Relaxed structures: InGa3P3As

Biaxial strain was applied to InGa3P3As in the (0001) plane. Positive strain is tensile. Indices refer to the conventional cell of the ordered crystal (R3m). The atoms and the rest of the lattice relaxed, so that the only stress is the imposed one.

InGa3P3As (R3m), relaxed in rVV10 (VASP):
{"group": "R3m", "cell": {"a": 4.024, "c": 39.782}, "sites": [["As", "3a", 0, 0, 0.0579], ["Ga", "3a", 0, 0, 0.2494], ["Ga", "3a", 0, 0, 0.5034], ["Ga", "3a", 0, 0, 0.9954], ["In", "3a", 0, 0, 0.7528], ["P", "3a", 0, 0, 0.3098], ["P", "3a", 0, 0, 0.5637], ["P", "3a", 0, 0, 0.8176]]}

InGa3P3As (R3m), relaxed in MS0 (VASP) (doubtful: the differences between the cells may be largely numerical noise or rounding):
{"group": "R3m", "cell": {"a": 3.969, "c": 39.22}, "sites": [["As", "3a", 0, 0, 0.9425], ["Ga", "3a", 0, 0, 0.0049], ["Ga", "3a", 0, 0, 0.496], ["Ga", "3a", 0, 0, 0.7504], ["In", "3a", 0, 0, 0.2477], ["P", "3a", 0, 0, 0.1823], ["P", "3a", 0, 0, 0.4359], ["P", "3a", 0, 0, 0.6903]]}

InGa3P3As (R3m), -0.5% biaxial strain in the (0001) plane, relaxed in HSE06 (our DFT code):
{"group": "R3m", "cell": {"a": 3.95, "c": 39.299}, "sites": [["As", "3a", 0, 0, 0.0578], ["Ga", "3a", 0, 0, 0.2496], ["Ga", "3a", 0, 0, 0.5033], ["Ga", "3a", 0, 0, 0.9957], ["In", "3a", 0, 0, 0.7526], ["P", "3a", 0, 0, 0.3099], ["P", "3a", 0, 0, 0.5636], ["P", "3a", 0, 0, 0.8173]]}

InGa3P3As (R3m), -0.5% biaxial strain in the (0001) plane, relaxed in PBEsol (our DFT code):
{"group": "R3m", "cell": {"a": 3.931, "c": 39.143}, "sites": [["As", "3a", 0, 0, 0.0576], ["Ga", "3a", 0, 0, 0.2496], ["Ga", "3a", 0, 0, 0.5034], ["Ga", "3a", 0, 0, 0.9956], ["In", "3a", 0, 0, 0.7528], ["P", "3a", 0, 0, 0.3098], ["P", "3a", 0, 0, 0.5637], ["P", "3a", 0, 0, 0.8175]]}

InGa3P3As (R3m), -0.5% biaxial strain in the (0001) plane, relaxed in r2SCAN (our DFT code):
{"group": "R3m", "cell": {"a": 3.942, "c": 39.249}, "sites": [["As", "3a", 0, 0, 0.9424], ["Ga", "3a", 0, 0, 0.0044], ["Ga", "3a", 0, 0, 0.4966], ["Ga", "3a", 0, 0, 0.7504], ["In", "3a", 0, 0, 0.2473], ["P", "3a", 0, 0, 0.1825], ["P", "3a", 0, 0, 0.4363], ["P", "3a", 0, 0, 0.6901]]}

InGa3P3As (R3m), -0.5% biaxial strain in the (0001) plane, relaxed in rVV10 (VASP):
{"group": "R3m", "cell": {"a": 4.004, "c": 39.872}, "sites": [["As", "3a", 0, 0, 0.9423], ["Ga", "3a", 0, 0, 0.0046], ["Ga", "3a", 0, 0, 0.4965], ["Ga", "3a", 0, 0, 0.7505], ["In", "3a", 0, 0, 0.2471], ["P", "3a", 0, 0, 0.1824], ["P", "3a", 0, 0, 0.4364], ["P", "3a", 0, 0, 0.6903]]}

InGa3P3As (R3m), -0.5% biaxial strain in the (0001) plane, relaxed in MS0 (VASP) (doubtful: the differences between the cells may be largely numerical noise or rounding):
{"group": "R3m", "cell": {"a": 3.949, "c": 39.328}, "sites": [["As", "3a", 0, 0, 0.9427], ["Ga", "3a", 0, 0, 0.005], ["Ga", "3a", 0, 0, 0.496], ["Ga", "3a", 0, 0, 0.7502], ["In", "3a", 0, 0, 0.2476], ["P", "3a", 0, 0, 0.1823], ["P", "3a", 0, 0, 0.4359], ["P", "3a", 0, 0, 0.6903]]}

InGa3P3As (R3m), -1% biaxial strain in the (0001) plane, relaxed in HSE06 (our DFT code):
{"group": "R3m", "cell": {"a": 3.93, "c": 39.391}, "sites": [["As", "3a", 0, 0, 0.0577], ["Ga", "3a", 0, 0, 0.2497], ["Ga", "3a", 0, 0, 0.5034], ["Ga", "3a", 0, 0, 0.9958], ["In", "3a", 0, 0, 0.7528], ["P", "3a", 0, 0, 0.3098], ["P", "3a", 0, 0, 0.5636], ["P", "3a", 0, 0, 0.8173]]}

InGa3P3As (R3m), -1% biaxial strain in the (0001) plane, relaxed in PBEsol (our DFT code):
{"group": "R3m", "cell": {"a": 3.911, "c": 39.24}, "sites": [["As", "3a", 0, 0, 0.9425], ["Ga", "3a", 0, 0, 0.0044], ["Ga", "3a", 0, 0, 0.4965], ["Ga", "3a", 0, 0, 0.7504], ["In", "3a", 0, 0, 0.247], ["P", "3a", 0, 0, 0.1826], ["P", "3a", 0, 0, 0.4364], ["P", "3a", 0, 0, 0.6902]]}

InGa3P3As (R3m), -1% biaxial strain in the (0001) plane, relaxed in r2SCAN (our DFT code):
{"group": "R3m", "cell": {"a": 3.922, "c": 39.339}, "sites": [["As", "3a", 0, 0, 0.9425], ["Ga", "3a", 0, 0, 0.0043], ["Ga", "3a", 0, 0, 0.4965], ["Ga", "3a", 0, 0, 0.7503], ["In", "3a", 0, 0, 0.2472], ["P", "3a", 0, 0, 0.1826], ["P", "3a", 0, 0, 0.4364], ["P", "3a", 0, 0, 0.6902]]}

InGa3P3As (R3m), -1% biaxial strain in the (0001) plane, relaxed in rVV10 (VASP):
{"group": "R3m", "cell": {"a": 3.984, "c": 39.962}, "sites": [["As", "3a", 0, 0, 0.0576], ["Ga", "3a", 0, 0, 0.2496], ["Ga", "3a", 0, 0, 0.5036], ["Ga", "3a", 0, 0, 0.9955], ["In", "3a", 0, 0, 0.7531], ["P", "3a", 0, 0, 0.3096], ["P", "3a", 0, 0, 0.5636], ["P", "3a", 0, 0, 0.8176]]}

InGa3P3As (R3m), -1% biaxial strain in the (0001) plane, relaxed in MS0 (VASP) (doubtful: the differences between the cells may be largely numerical noise or rounding):
{"group": "R3m", "cell": {"a": 3.929, "c": 39.408}, "sites": [["As", "3a", 0, 0, 0.9427], ["Ga", "3a", 0, 0, 0.005], ["Ga", "3a", 0, 0, 0.496], ["Ga", "3a", 0, 0, 0.7502], ["In", "3a", 0, 0, 0.2473], ["P", "3a", 0, 0, 0.1823], ["P", "3a", 0, 0, 0.436], ["P", "3a", 0, 0, 0.6904]]}

InGa3P3As (R3m), -1.5% biaxial strain in the (0001) plane, relaxed in HSE06 (our DFT code):
{"group": "R3m", "cell": {"a": 3.91, "c": 39.484}, "sites": [["As", "3a", 0, 0, 0.0576], ["Ga", "3a", 0, 0, 0.2497], ["Ga", "3a", 0, 0, 0.5035], ["Ga", "3a", 0, 0, 0.9958], ["In", "3a", 0, 0, 0.7529], ["P", "3a", 0, 0, 0.3097], ["P", "3a", 0, 0, 0.5635], ["P", "3a", 0, 0, 0.8172]]}

InGa3P3As (R3m), -1.5% biaxial strain in the (0001) plane, relaxed in PBEsol (our DFT code):
{"group": "R3m", "cell": {"a": 3.891, "c": 39.338}, "sites": [["As", "3a", 0, 0, 0.0573], ["Ga", "3a", 0, 0, 0.2497], ["Ga", "3a", 0, 0, 0.5036], ["Ga", "3a", 0, 0, 0.9957], ["In", "3a", 0, 0, 0.7531], ["P", "3a", 0, 0, 0.3097], ["P", "3a", 0, 0, 0.5635], ["P", "3a", 0, 0, 0.8174]]}

InGa3P3As (R3m), -1.5% biaxial strain in the (0001) plane, relaxed in r2SCAN (our DFT code):
{"group": "R3m", "cell": {"a": 3.903, "c": 39.431}, "sites": [["As", "3a", 0, 0, 0.0573], ["Ga", "3a", 0, 0, 0.2498], ["Ga", "3a", 0, 0, 0.5036], ["Ga", "3a", 0, 0, 0.9957], ["In", "3a", 0, 0, 0.7529], ["P", "3a", 0, 0, 0.3097], ["P", "3a", 0, 0, 0.5635], ["P", "3a", 0, 0, 0.8174]]}

InGa3P3As (R3m), -1.5% biaxial strain in the (0001) plane, relaxed in rVV10 (VASP):
{"group": "R3m", "cell": {"a": 3.964, "c": 40.056}, "sites": [["As", "3a", 0, 0, 0.0575], ["Ga", "3a", 0, 0, 0.2496], ["Ga", "3a", 0, 0, 0.5037], ["Ga", "3a", 0, 0, 0.9955], ["In", "3a", 0, 0, 0.7532], ["P", "3a", 0, 0, 0.3095], ["P", "3a", 0, 0, 0.5635], ["P", "3a", 0, 0, 0.8175]]}

InGa3P3As (R3m), -1.5% biaxial strain in the (0001) plane, relaxed in MS0 (VASP) (doubtful: the differences between the cells may be largely numerical noise or rounding):
{"group": "R3m", "cell": {"a": 3.909, "c": 39.487}, "sites": [["As", "3a", 0, 0, 0.0572], ["Ga", "3a", 0, 0, 0.2498], ["Ga", "3a", 0, 0, 0.5041], ["Ga", "3a", 0, 0, 0.9951], ["In", "3a", 0, 0, 0.7529], ["P", "3a", 0, 0, 0.3095], ["P", "3a", 0, 0, 0.5639], ["P", "3a", 0, 0, 0.8177]]}

InGa3P3As (R3m), -1.5% biaxial strain in the (0001) plane, other dimensions held, relaxed in HSE06 (our DFT code):
{"group": "R3m", "cell": {"a": 3.91, "c": 39.211}, "sites": [["As", "3a", 0, 0, 0.0576], ["Ga", "3a", 0, 0, 0.2497], ["Ga", "3a", 0, 0, 0.5034], ["Ga", "3a", 0, 0, 0.9957], ["In", "3a", 0, 0, 0.7529], ["P", "3a", 0, 0, 0.3098], ["P", "3a", 0, 0, 0.5636], ["P", "3a", 0, 0, 0.8173]]}

InGa3P3As (R3m), -1.5% biaxial strain in the (0001) plane, other dimensions held, relaxed in PBEsol (our DFT code):
{"group": "R3m", "cell": {"a": 3.891, "c": 39.047}, "sites": [["As", "3a", 0, 0, 0.0574], ["Ga", "3a", 0, 0, 0.2496], ["Ga", "3a", 0, 0, 0.5035], ["Ga", "3a", 0, 0, 0.9956], ["In", "3a", 0, 0, 0.7531], ["P", "3a", 0, 0, 0.3097], ["P", "3a", 0, 0, 0.5636], ["P", "3a", 0, 0, 0.8175]]}

InGa3P3As (R3m), -1.5% biaxial strain in the (0001) plane, other dimensions held, relaxed in r2SCAN (our DFT code):
{"group": "R3m", "cell": {"a": 3.903, "c": 39.162}, "sites": [["As", "3a", 0, 0, 0.0574], ["Ga", "3a", 0, 0, 0.2497], ["Ga", "3a", 0, 0, 0.5036], ["Ga", "3a", 0, 0, 0.9956], ["In", "3a", 0, 0, 0.7529], ["P", "3a", 0, 0, 0.3098], ["P", "3a", 0, 0, 0.5636], ["P", "3a", 0, 0, 0.8175]]}

InGa3P3As (R3m), -1.5% biaxial strain in the (0001) plane, other dimensions held, relaxed in rVV10 (VASP):
{"group": "R3m", "cell": {"a": 3.964, "c": 39.782}, "sites": [["As", "3a", 0, 0, 0.0575], ["Ga", "3a", 0, 0, 0.2495], ["Ga", "3a", 0, 0, 0.5036], ["Ga", "3a", 0, 0, 0.9954], ["In", "3a", 0, 0, 0.7532], ["P", "3a", 0, 0, 0.3096], ["P", "3a", 0, 0, 0.5636], ["P", "3a", 0, 0, 0.8176]]}

InGa3P3As (R3m), -1.5% biaxial strain in the (0001) plane, other dimensions held, relaxed in MS0 (VASP) (doubtful: the differences between the cells may be largely numerical noise or rounding):
{"group": "R3m", "cell": {"a": 3.909, "c": 39.224}, "sites": [["As", "3a", 0, 0, 0.0572], ["Ga", "3a", 0, 0, 0.2498], ["Ga", "3a", 0, 0, 0.504], ["Ga", "3a", 0, 0, 0.9951], ["In", "3a", 0, 0, 0.7527], ["P", "3a", 0, 0, 0.3096], ["P", "3a", 0, 0, 0.564], ["P", "3a", 0, 0, 0.8177]]}
